Relaxed structures: LuTaO4

In LuTaO4, every Lu atom was replaced by Sc, Y or La. Each began in the structure of LuTaO4, and the atoms and the lattice relaxed within its symmetry.

ScTaO4 (P2/c), held on the lattice of LuTaO4, relaxed in PBE (VASP):
{"group": "P2/c", "cell": {"a": 5.006, "b": 5.755, "c": 5.248, "beta": 93.29}, "sites": [["O", "4g", 0.2323, 0.1215, 0.0981], ["O", "4g", 0.2902, 0.3875, 0.562], ["Sc", "2e", 0, 0.1754, 0.75], ["Ta", "2f", 0.5, 0.3278, 0.25]]}
